Relaxed structures: PdB2F8

In PdB2F8, every B atom was replaced by Al, P or Ga. Each began in the structure of PdB2F8, and the atoms and the lattice relaxed within its symmetry.

PdB2F8 (C2/m), unstable to distortion according to a learned potential, relaxed in r2SCAN+rVV10 (VASP) (doubtful: it relaxed to a cell whose proportions differ from the given one's by over 8%):
{"group": "C2/m", "cell": {"a": 9.905, "b": 5.584, "c": 4.838, "beta": 109.24}, "sites": [["B", "4i", 0.1998, 0, 0.6736], ["F", "4i", 0.1558, 0.5, 0.213], ["F", "4i", 0.1707, 0, 0.3469], ["F", "8j", 0.1319, 0.2005, 0.7399], ["Pd", "2a", 0, 0, 0]]}

PdAl2F8 (C2/m), unstable to distortion according to a learned potential, relaxed in r2SCAN+rVV10 (VASP):
{"group": "C2/m", "cell": {"a": 10.541, "b": 5.413, "c": 5.254, "beta": 111.35}, "sites": [["Al", "4i", 0.2117, 0, 0.7063], ["F", "4i", 0.1236, 0.5, 0.2368], ["F", "4i", 0.1549, 0, 0.3464], ["F", "8j", 0.1306, 0.2353, 0.7934], ["Pd", "2a", 0, 0, 0]]}
